Relaxed structures: Mo3N2

In Mo3N2, every Mo atom was replaced by Ge or Hf. Each began in the structure of Mo3N2, and the atoms and the lattice relaxed within its symmetry.

Mo3N2 (R3m), relaxed in vdW-DF-C09 (SIESTA):
{"group": "R3m", "cell": {"a": 2.88, "c": 23.217}, "sites": [["Mo", "3a", 0, 0, 0.0067], ["Mo", "3a", 0, 0, 0.222], ["Mo", "3a", 0, 0, 0.7708], ["N", "3a", 0, 0, 0.4978], ["N", "3a", 0, 0, 0.6139]]}

Ge3N2 (R3m), unstable to distortion according to a learned potential, relaxed in vdW-DF-C09 (SIESTA):
{"group": "R3m", "cell": {"a": 3.026, "c": 25.936}, "sites": [["Ge", "3a", 0, 0, 0.0084], ["Ge", "3a", 0, 0, 0.2226], ["Ge", "3a", 0, 0, 0.7698], ["N", "3a", 0, 0, 0.4716], ["N", "3a", 0, 0, 0.6387]]}

Hf3N2 (R3m), relaxed in vdW-DF-C09 (SIESTA):
{"group": "R3m", "cell": {"a": 3.167, "c": 23.691}, "sites": [["Hf", "3a", 0, 0, 0.223], ["Hf", "3a", 0, 0, 0.777], ["Hf", "3a", 0, 0, 0.9988], ["N", "3a", 0, 0, 0.3874], ["N", "3a", 0, 0, 0.5027]]}
